Relaxed structures: InCu7O4

The amount of N in InCu7O4 was varied, by putting it in place of one O atom (3-fold site) in cells of 36, 24 and 12 atoms. In each cell the atoms and the lattice relaxed.

InCu7O4 (C2/m), relaxed in LDA+U (GPAW):
{"group": "C2/m", "cell": {"a": 6.346, "b": 5.835, "c": 8.927, "beta": 101.16}, "sites": [["Cu", "2a", 0, 0, 0], ["Cu", "2b", 0, 0.5, 0], ["Cu", "2d", 0, 0.5, 0.5], ["Cu", "8j", 0.2192, 0.255, 0.7774], ["In", "2c", 0, 0, 0.5], ["O", "4i", 0.2219, 0, 0.8958], ["O", "4i", 0.2297, 0.5, 0.6554]]}

N substituting for O (3-fold site) in InCu7O4 (C2/m), 8.33% N, relaxed in r2SCAN (VASP):
36
Lattice="-6.2929 0 0.4367 0.6203 0 -9.0062 3.1465 -8.9131 -0.2183" pbc="T T T"
Cu 0.639 -6.016 -8.999
Cu 0.543 0 -8.998
Cu -2.507 -2.897 -8.781
Cu -2.63 0 -8.718
O -0.877 -5.892 -7.933
O -0.97 0 -7.926
O -4.023 -3.021 -7.715
Cu 2.326 -7.405 -7.098
Cu -1.097 -7.427 -6.9
Cu -0.804 -4.373 -6.875
Cu -0.82 -1.508 -6.88
Cu -3.95 -4.54 -6.656
Cu -4.244 -1.486 -6.682
O 2.331 -5.985 -5.956
O -0.815 -2.928 -5.737
O -4.532 0 -5.628
In 0.333 -5.999 -4.597
Cu -3.041 0 -4.466
Cu 0.43 -2.989 -4.403
In -2.814 -2.914 -4.379
Cu -2.716 -5.924 -4.184
In -5.833 0 -3.692
N -1.585 0 -3.371
O -1.463 -5.836 -2.852
O -4.61 -3.077 -2.634
Cu 1.521 -7.553 -2.35
Cu 1.54 -4.594 -2.077
Cu -1.626 -1.36 -2.132
Cu -1.606 -4.319 -1.859
Cu -1.628 -7.342 -1.829
Cu -4.774 -1.571 -1.611
O 1.507 -6.155 -1.097
O -1.64 -2.758 -0.879
O -4.856 0 -0.618
Cu 0 -2.923 -0.011
Cu -3.146 -5.99 0.207

N substituting for O (3-fold site) in InCu7O4 (C2/m), 8.33% N, relaxed in PBEsol (VASP):
36
Lattice="-6.3297 0 0.5016 0.7209 0 -8.9476 3.1649 -8.7744 -0.2508" pbc="T T T"
Cu 0.736 -5.887 -8.932
Cu -2.429 -2.887 -8.681
Cu -2.539 0 -8.648
O -0.782 -5.796 -7.879
O -0.864 0 -7.903
O -3.947 -2.979 -7.628
Cu 2.407 -7.3 -7.073
Cu -1.018 -7.317 -6.848
Cu -0.758 -4.293 -6.812
Cu -0.758 -1.475 -6.822
Cu -3.923 -4.481 -6.561
Cu -4.182 -1.457 -6.597
O 2.357 -5.906 -5.912
O -0.808 -2.869 -5.661
O -4.48 0 -5.526
In 0.373 -5.899 -4.571
Cu 0.491 -2.929 -4.388
Cu -2.99 0 -4.395
In -2.792 -2.875 -4.32
Cu -2.674 -5.845 -4.137
In -5.902 0 -3.653
N -1.571 0 -3.273
O -1.373 -5.756 -2.859
O -4.538 -3.018 -2.608
Cu 1.544 -7.425 -2.301
Cu 1.593 -4.49 -2.071
Cu -1.621 -1.35 -2.05
Cu -1.6 -7.235 -1.821
Cu -1.572 -4.285 -1.82
Cu -4.765 -1.539 -1.57
O 1.508 -6.023 -1.069
O -1.657 -2.751 -0.818
O -4.884 0 -0.559
Cu 0.002 -2.899 -0.007
Cu -0.07 0 -0.013
Cu -3.163 -5.876 0.244

N substituting for O (3-fold site) in InCu7O4 (C2/m), 12.5% N, relaxed in r2SCAN (VASP):
24
Lattice="0 5.8116 0 6.6097 0 -0.5356 -2.4912 -2.9058 -8.5072" pbc="T T T"
Cu 0.813 0 -8.758
Cu -2.47 0 -8.501
O 2.562 2.906 -8.083
O -0.759 0 -7.761
Cu 2.56 -1.444 -6.952
Cu 2.56 1.444 -6.952
Cu -0.929 -1.462 -6.635
Cu -0.929 1.462 -6.635
O 2.391 0 -5.832
O -1.171 2.906 -5.529
Cu 3.795 0 -4.66
In 3.591 2.906 -4.499
In 0.443 0 -4.424
Cu 0.311 2.906 -4.408
O 5.177 0 -3.46
N 1.742 2.906 -3.293
Cu 4.976 1.451 -2.363
Cu 4.976 4.36 -2.363
Cu 1.641 1.483 -2.16
Cu 1.641 4.328 -2.16
O 4.898 2.906 -1.226
O 1.617 0 -1.016
Cu 3.331 0 -0.296
Cu 0.045 0 -0.014

N substituting for O (3-fold site) in InCu7O4 (C2/m), 12.5% N, relaxed in PBEsol (VASP):
24
Lattice="0 5.747 0 6.5659 0 -0.5736 -2.4238 -2.8735 -8.4826" pbc="T T T"
Cu 0.863 0 -8.754
Cu -2.397 0 -8.473
O 2.614 2.873 -8.093
O -0.688 0 -7.74
Cu 2.596 -1.414 -6.973
Cu 2.596 1.414 -6.973
Cu -0.92 -1.447 -6.617
Cu -0.92 1.447 -6.617
O 2.392 0 -5.833
O -1.19 2.873 -5.503
Cu 3.805 0 -4.683
In 3.585 2.874 -4.496
In 0.472 0 -4.434
Cu 0.297 2.873 -4.399
O 5.194 0 -3.5
N 1.734 2.873 -3.308
Cu 4.97 1.426 -2.386
Cu 4.97 4.321 -2.386
Cu 1.649 1.477 -2.159
Cu 1.649 4.27 -2.159
O 4.866 2.874 -1.253
O 1.617 0 -1.022
Cu 3.327 0 -0.324
Cu 0.058 0 -0.017

N substituting for O (3-fold site) in InCu7O4 (C2/m), 25% N, relaxed in r2SCAN (VASP):
12
Lattice="3.3378 -2.8636 -0.2645 3.3378 2.8636 -0.2645 -0.8214 0 8.649" pbc="T T T"
O 5.116 0 0.432
Cu 1.634 -1.434 1.863
Cu 1.634 1.434 1.863
O 1.37 0 2.989
In 6.204 0 3.889
Cu 2.912 0 4.033
N 4.377 0 5.103
Cu 4.217 -1.406 6.25
Cu 4.217 1.406 6.25
O 0.832 0 7.688
Cu 2.567 0 8.365
Cu -0.775 0 8.643

N substituting for O (3-fold site) in InCu7O4 (C2/m), 25% N, relaxed in PBEsol (VASP):
12
Lattice="3.3115 -2.8321 -0.2834 3.3115 2.8321 -0.2834 -0.8635 0 8.654" pbc="T T T"
O 5.093 0 0.407
Cu 1.594 -1.413 1.851
Cu 1.594 1.413 1.851
O 1.307 0 2.986
In 6.128 0 3.859
Cu 2.853 0 4.011
N 4.313 0 5.07
Cu 4.163 -1.383 6.229
Cu 4.163 1.383 6.229
O 0.783 0 7.683
Cu 2.509 0 8.353
Cu -0.809 0 8.645

N substituting for O (3-fold site) in InCu7O4 (C2/m), 25% N, relaxed in LDA+U (GPAW):
12
Lattice="3.3017 -2.8008 -0.2694 3.3017 2.8008 -0.2694 -0.8385 0 8.4801" pbc="T T T"
O 5.071 0 0.4
Cu 1.582 -1.394 1.816
Cu 1.582 1.394 1.816
O 1.29 0 2.953
In 6.143 0 3.816
Cu 2.852 0 3.932
N 4.333 0 4.951
Cu 4.175 -1.368 6.119
Cu 4.175 1.368 6.119
O 0.808 0 7.547
Cu 2.526 0 8.188
Cu -0.787 0 8.47
